Relaxed structures: Fe3Co4Ge2

In Fe3Co4Ge2, one Ge atom in 8 was replaced by Ga or In. All runs used one cell of 36 atoms, in which the atoms and the lattice relaxed.

Ga substituting for Ge in Fe3Co4Ge2 (P-3m1), 1 in 8, spin-polarized, relaxed in r2SCAN:
{"group": "P3m1", "cell": {"a": 8.036, "c": 7.479}, "sites": [["Co", "1a", 0, 0, 0.3332], ["Co", "1a", 0, 0, 0.6663], ["Co", "1b", "1/3", "2/3", 0.1078], ["Co", "1c", "2/3", "1/3", 0.8907], ["Co", "3d", 0.0004, 0.5002, 0.6669], ["Co", "3d", 0.002, 0.501, 0.3347], ["Co", "3d", 0.1669, 0.3338, 0.8921], ["Co", "3d", 0.3313, 0.1657, 0.1068], ["Fe", "1a", 0, 0, 0.9995], ["Fe", "1b", "1/3", "2/3", 0.438], ["Fe", "1c", "2/3", "1/3", 0.5635], ["Fe", "3d", 0.1665, 0.333, 0.5632], ["Fe", "3d", 0.3344, 0.1672, 0.4356], ["Fe", "3d", 0.5008, 0.0017, 0.0015], ["Ga", "1c", "2/3", "1/3", 0.2225], ["Ge", "1b", "1/3", "2/3", 0.7785], ["Ge", "3d", 0.1668, 0.3335, 0.2224], ["Ge", "3d", 0.3334, 0.1667, 0.7769]]}

Ga substituting for Ge in Fe3Co4Ge2 (P-3m1), 1 in 8, spin-polarized, relaxed in PBEsol:
{"group": "P3m1", "cell": {"a": 7.943, "c": 7.377}, "sites": [["Co", "1a", 0, 0, 0.1091], ["Co", "1b", "1/3", "2/3", 0.889], ["Co", "1c", "2/3", "1/3", 0.3279], ["Co", "1c", "2/3", "1/3", 0.6708], ["Co", "3d", 0.1653, 0.3306, 0.3301], ["Co", "3d", 0.1663, 0.3326, 0.6723], ["Co", "3d", 0.3327, 0.1663, 0.8905], ["Co", "3d", 0.5012, 0.0024, 0.1077], ["Fe", "1a", 0, 0, 0.447], ["Fe", "1b", "1/3", "2/3", 0.5561], ["Fe", "1c", "2/3", "1/3", 0.9991], ["Fe", "3d", 0.0017, 0.5009, 0.4441], ["Fe", "3d", 0.1678, 0.3355, 0.0022], ["Fe", "3d", 0.334, 0.167, 0.5543], ["Ga", "1b", "1/3", "2/3", 0.222], ["Ge", "1a", 0, 0, 0.779], ["Ge", "3d", 0.3335, 0.1667, 0.2219], ["Ge", "3d", 0.5001, 0.0002, 0.7768]]}

In substituting for Ge in Fe3Co4Ge2 (P-3m1), 1 in 8, spin-polarized, relaxed in r2SCAN:
{"group": "P3m1", "cell": {"a": 8.078, "c": 7.523}, "sites": [["Co", "1a", 0, 0, 0.8913], ["Co", "1b", "1/3", "2/3", 0.1163], ["Co", "1c", "2/3", "1/3", 0.3358], ["Co", "1c", "2/3", "1/3", 0.6676], ["Co", "3d", 0.1611, 0.3221, 0.6614], ["Co", "3d", 0.166, 0.3319, 0.332], ["Co", "3d", 0.332, 0.166, 0.1086], ["Co", "3d", 0.5054, 0.0109, 0.8968], ["Fe", "1a", 0, 0, 0.5581], ["Fe", "1b", "1/3", "2/3", 0.4308], ["Fe", "1c", "2/3", "1/3", 0.0045], ["Fe", "3d", 0.1663, 0.3326, 0.9996], ["Fe", "3d", 0.3342, 0.1671, 0.436], ["Fe", "3d", 0.5009, 0.0018, 0.5636], ["Ge", "1a", 0, 0, 0.2201], ["Ge", "3d", 0.3333, 0.1667, 0.7777], ["Ge", "3d", 0.5004, 0.0008, 0.2239], ["In", "1b", "1/3", "2/3", 0.7771]]}

In substituting for Ge in Fe3Co4Ge2 (P-3m1), 1 in 8, spin-polarized, relaxed in PBEsol:
{"group": "P3m1", "cell": {"a": 7.982, "c": 7.419}, "sites": [["Co", "1a", 0, 0, 0.8879], ["Co", "1b", "1/3", "2/3", 0.1169], ["Co", "1c", "2/3", "1/3", 0.3322], ["Co", "1c", "2/3", "1/3", 0.6743], ["Co", "3d", 0.1595, 0.319, 0.6653], ["Co", "3d", 0.1653, 0.3306, 0.3259], ["Co", "3d", 0.332, 0.166, 0.1108], ["Co", "3d", 0.5059, 0.0119, 0.8974], ["Fe", "1a", 0, 0, 0.5471], ["Fe", "1b", "1/3", "2/3", 0.4354], ["Fe", "1c", "2/3", "1/3", 0.0066], ["Fe", "3d", 0.1665, 0.333, 0.9977], ["Fe", "3d", 0.3352, 0.1676, 0.4454], ["Fe", "3d", 0.5001, 0.0002, 0.5556], ["Ge", "1a", 0, 0, 0.2172], ["Ge", "3d", 0.3346, 0.1673, 0.7788], ["Ge", "3d", 0.5003, 0.0006, 0.2249], ["In", "1b", "1/3", "2/3", 0.7764]]}
